Relaxed structures: Hg2PbBi5

Biaxial strain was applied to Hg2PbBi5 in the (010) plane. Positive strain is tensile. Indices refer to the conventional cell of the ordered crystal (Cm). The atoms and the rest of the lattice relaxed, so that the only stress is the imposed one.

Hg2PbBi5 (Cm), +0.8% biaxial strain in the (010) plane, relaxed in PBEsol (VASP):
{"group": "Cm", "cell": {"a": 9.789, "b": 8.778, "c": 6.962, "beta": 128.39}, "sites": [["Bi", "2a", 0.0726, 0.5, 0.9778], ["Bi", "4b", 0.2294, 0.1951, 0.5101], ["Bi", "4b", 0.3058, 0.1965, 0.0517], ["Hg", "2a", 0.0711, 0.5, 0.5393], ["Hg", "2a", 0.4765, 0.5, 0.0099], ["Pb", "2a", 0.453, 0.5, 0.55]]}

Hg2PbBi5 (Cm), +1.6% biaxial strain in the (010) plane, relaxed in PBEsol (VASP):
{"group": "Cm", "cell": {"a": 9.867, "b": 8.687, "c": 7.017, "beta": 128.39}, "sites": [["Bi", "2a", 0.0738, 0.5, 0.98], ["Bi", "4b", 0.2284, 0.1956, 0.5133], ["Bi", "4b", 0.307, 0.1986, 0.0487], ["Hg", "2a", 0.0657, 0.5, 0.5384], ["Hg", "2a", 0.4812, 0.5, 0.0096], ["Pb", "2a", 0.4522, 0.5, 0.5487]]}

Hg2PbBi5 (Cm), +2.4% biaxial strain in the (010) plane, relaxed in PBEsol (VASP):
{"group": "Cm", "cell": {"a": 9.945, "b": 8.596, "c": 7.072, "beta": 128.39}, "sites": [["Bi", "2a", 0.4257, 0, 0.0185], ["Bi", "4b", 0.1918, 0.2998, 0.9537], ["Bi", "4b", 0.2726, 0.3034, 0.484], ["Hg", "2a", 0.0137, 0, 0.9901], ["Hg", "2a", 0.4397, 0, 0.4622], ["Pb", "2a", 0.0483, 0, 0.4529]]}

Hg2PbBi5 (Cm), +2.4% biaxial strain in the (010) plane, other dimensions held, relaxed in PBEsol (VASP):
{"group": "Cm", "cell": {"a": 9.945, "b": 8.877, "c": 7.072, "beta": 128.39}, "sites": [["Bi", "2a", 0.0765, 0.5, 0.9756], ["Bi", "4b", 0.2247, 0.1926, 0.516], ["Bi", "4b", 0.3093, 0.1973, 0.0479], ["Hg", "2a", 0.0689, 0.5, 0.536], ["Hg", "2a", 0.4825, 0.5, 0.0128], ["Pb", "2a", 0.4475, 0.5, 0.5486]]}
